Relaxed structures: Ta2NbWC4

One point defect at a time was put into Ta2NbWC4: Ta vacancy (site 1 of 2); Nb-on-Ta antisite (site 1 of 2); W vacancy. The perfect cell has 32 atoms. Its lattice was held, and the atoms relaxed.

Ta2NbWC4 (P3m1), relaxed in PBEsol (VASP):
{"group": "P3m1", "cell": {"a": 3.11, "c": 10.525}, "sites": [["C", "1a", 0, 0, 0.7546], ["C", "1b", "1/3", "2/3", 0.5008], ["C", "1b", "1/3", "2/3", 0.9953], ["C", "1c", "2/3", "1/3", 0.2492], ["Nb", "1a", 0, 0, 0.1114], ["Ta", "1a", 0, 0, 0.3837], ["Ta", "1c", "2/3", "1/3", 0.618], ["W", "1c", "2/3", "1/3", 0.887]]}

A neutral Ta vacancy (site 1 of 2) in Ta2NbWC4 (P3m1), 32-atom cell, relaxed in PBEsol (VASP):
{"group": "P3m1", "cell": {"a": 6.219, "c": 10.525}, "sites": [["C", "1a", 0, 0, 0.7499], ["C", "1b", "1/3", "2/3", 0.0014], ["C", "1b", "1/3", "2/3", 0.4985], ["C", "1c", "2/3", "1/3", 0.2461], ["C", "3d", 0.0006, 0.5003, 0.7504], ["C", "3d", 0.1707, 0.3413, 0.2409], ["C", "3d", 0.3292, 0.1646, 0.0075], ["C", "3d", 0.3366, 0.1683, 0.4965], ["Nb", "1c", "2/3", "1/3", 0.8903], ["Nb", "3d", 0.165, 0.3299, 0.8886], ["Ta", "1c", "2/3", "1/3", 0.6234], ["Ta", "3d", 0.1635, 0.3269, 0.6135], ["Ta", "3d", 0.5007, 0.0015, 0.3825], ["W", "1a", 0, 0, 0.1288], ["W", "3d", 0.0024, 0.5012, 0.1133]]}

A neutral Nb-on-Ta antisite (site 1 of 2) in Ta2NbWC4 (P3m1), 32-atom cell, relaxed in PBEsol (VASP):
{"group": "P3m1", "cell": {"a": 6.219, "c": 10.525}, "sites": [["C", "1a", 0, 0, 0.7507], ["C", "1b", "1/3", "2/3", 0.004], ["C", "1b", "1/3", "2/3", 0.4992], ["C", "1c", "2/3", "1/3", 0.2453], ["C", "3d", 0.0001, 0.5, 0.7508], ["C", "3d", 0.1673, 0.3346, 0.2448], ["C", "3d", 0.3332, 0.1666, 0.0049], ["C", "3d", 0.3347, 0.1673, 0.4997], ["Nb", "1a", 0, 0, 0.3826], ["Nb", "1c", "2/3", "1/3", 0.8889], ["Nb", "3d", 0.1666, 0.3333, 0.8885], ["Ta", "1c", "2/3", "1/3", 0.6168], ["Ta", "3d", 0.1665, 0.3329, 0.6161], ["Ta", "3d", 0.5001, 0.0002, 0.382], ["W", "1a", 0, 0, 0.1134], ["W", "3d", 0.0012, 0.5006, 0.1129]]}

A neutral W vacancy in Ta2NbWC4 (P3m1), 32-atom cell, relaxed in PBEsol (VASP):
{"group": "P3m1", "cell": {"a": 6.219, "c": 10.525}, "sites": [["C", "1a", 0, 0, 0.244], ["C", "1b", "1/3", "2/3", 0.7514], ["C", "1c", "2/3", "1/3", 0.0059], ["C", "1c", "2/3", "1/3", 0.5012], ["C", "3d", 0.1672, 0.3345, 0.0096], ["C", "3d", 0.1684, 0.3367, 0.4961], ["C", "3d", 0.3321, 0.166, 0.7501], ["C", "3d", 0.5075, 0.0149, 0.2487], ["Nb", "1a", 0, 0, 0.8822], ["Nb", "3d", 0.0081, 0.5041, 0.8917], ["Ta", "1a", 0, 0, 0.6162], ["Ta", "1b", "1/3", "2/3", 0.3675], ["Ta", "3d", 0.0016, 0.5008, 0.6167], ["Ta", "3d", 0.3377, 0.1689, 0.3801], ["W", "3d", 0.3272, 0.1636, 0.1133]]}
